Relaxed structures: Ag2CdSnS3Se

In Ag2CdSnS3Se, a fraction x of the S atoms was replaced by Te. Every composition used one cell of 8 atoms with 3 of these sites, and the atoms and the lattice relaxed.

Ag2CdSnS3Se (Cm), relaxed in HSE06 (VASP):
{"group": "Cm", "cell": {"a": 8.265, "b": 8.162, "c": 7.324, "beta": 124.12}, "sites": [["Ag", "4b", 0.4999, 0.2652, 0.0005], ["Cd", "2a", 0.006, 0.5, 0.517], ["S", "2a", 0.1308, 0, 0.2798], ["S", "4b", 0.1272, 0.2373, 0.7525], ["Se", "2a", 0.1414, 0.5, 0.2614], ["Sn", "2a", 0.011, 0, 0.5137]]}

Ag2CdSnS3Se (Cm), relaxed in PBEsol (GPAW):
{"group": "Cm", "cell": {"a": 8.207, "b": 8.088, "c": 7.18, "beta": 124.59}, "sites": [["Ag", "4b", 0.4979, 0.2673, 0.9988], ["Cd", "2a", 0.0083, 0.5, 0.5182], ["S", "2a", 0.1324, 0, 0.2735], ["S", "4b", 0.1311, 0.2408, 0.7618], ["Se", "2a", 0.1338, 0.5, 0.2516], ["Sn", "2a", 0.0108, 0, 0.5134]]}

Ag2CdSnS3Se (Cm), relaxed in LDA (VASP):
{"group": "Cm", "cell": {"a": 8.15, "b": 8.032, "c": 7.1, "beta": 124.76}, "sites": [["Ag", "4b", 0.4978, 0.2669, 0.9986], ["Cd", "2a", 0.0084, 0.5, 0.5184], ["S", "2a", 0.132, 0, 0.2703], ["S", "4b", 0.1326, 0.2419, 0.7649], ["Se", "2a", 0.1315, 0.5, 0.2489], ["Sn", "2a", 0.0107, 0, 0.5132]]}

Ag2CdSnTeS2Se (Cm), relaxed in PBEsol (GPAW):
{"group": "Cm", "cell": {"a": 8.552, "b": 8.223, "c": 7.373, "beta": 124.95}, "sites": [["Ag", "4b", 0.0138, 0.2649, 0.0219], ["Cd", "2a", 0.487, 0.5, 0.4623], ["S", "4b", 0.3665, 0.2386, 0.2313], ["Se", "2a", 0.3639, 0, 0.7271], ["Sn", "2a", 0.4816, 0, 0.4776], ["Te", "2a", 0.3725, 0.5, 0.7486]]}

Ag2CdSnTeS2Se (Cm), relaxed in r2SCAN (VASP):
{"group": "Cm", "cell": {"a": 8.635, "b": 8.299, "c": 7.474, "beta": 124.76}, "sites": [["Ag", "4b", 0.0141, 0.267, 0.0218], ["Cd", "2a", 0.4868, 0.5, 0.4631], ["S", "4b", 0.3688, 0.2358, 0.2361], ["Se", "2a", 0.363, 0, 0.7203], ["Sn", "2a", 0.4817, 0, 0.477], ["Te", "2a", 0.3684, 0.5, 0.7459]]}

Ag2CdSnTeS2Se (Cm), relaxed in LDA (VASP):
{"group": "Cm", "cell": {"a": 8.483, "b": 8.166, "c": 7.296, "beta": 125.03}, "sites": [["Ag", "4b", 0.0144, 0.2662, 0.0227], ["Cd", "2a", 0.4863, 0.5, 0.4613], ["S", "4b", 0.3653, 0.2395, 0.2284], ["Se", "2a", 0.3637, 0, 0.7296], ["Sn", "2a", 0.4815, 0, 0.4779], ["Te", "2a", 0.3746, 0.5, 0.7511]]}

Ag2CdSnTe2SSe (P1), relaxed in PBEsol (GPAW):
8
Lattice="4.3419 -4.2945 -0.0588 4.339 4.2916 -0.0034 -4.3524 0.0419 6.1979" pbc="T T T"
Ag 4.599 2.083 -0.013
Te -0.043 0.031 1.512
Se 4.352 0.025 1.593
Cd 2.218 0.081 3.184
Sn 2.088 4.187 3.176
S 2.168 2.197 4.627
Te 2.177 -2.209 4.826
Ag -0.21 -1.944 6.145

Ag2CdSnTe2SSe (P1), relaxed in r2SCAN (VASP):
8
Lattice="4.3629 -4.3193 -0.061 4.3798 4.3363 -0.0033 -4.3838 0.0329 6.3302" pbc="T T T"
Ag 4.654 2.093 -0.012
Te -0.063 0.024 1.565
Se 4.408 0.031 1.666
Cd 2.233 0.085 3.248
Sn 2.117 4.237 3.246
S 2.186 2.248 4.682
Te 2.183 -2.235 4.907
Ag -0.237 -1.952 6.281

Ag2CdSnTe3Se (Cm), relaxed in PBEsol (GPAW):
{"group": "Cm", "cell": {"a": 8.849, "b": 8.943, "c": 7.67, "beta": 124.78}, "sites": [["Ag", "4b", 0.4948, 0.2378, 0.9802], ["Cd", "2a", 0.0054, 0, 0.5004], ["Se", "2a", 0.3739, 0, 0.7425], ["Sn", "2a", 0.4878, 0, 0.4961], ["Te", "2a", 0.3721, 0.5, 0.7595], ["Te", "4b", 0.3683, 0.2485, 0.2315]]}

Ag2CdSnTe3Se (Cm), relaxed in LDA (VASP):
{"group": "Cm", "cell": {"a": 8.789, "b": 8.88, "c": 7.6, "beta": 124.87}, "sites": [["Ag", "4b", 0.4947, 0.2372, 0.9795], ["Cd", "2a", 0.0058, 0, 0.5011], ["Se", "2a", 0.3739, 0, 0.7449], ["Sn", "2a", 0.4873, 0, 0.4962], ["Te", "2a", 0.3736, 0.5, 0.7614], ["Te", "4b", 0.3678, 0.2494, 0.2297]]}
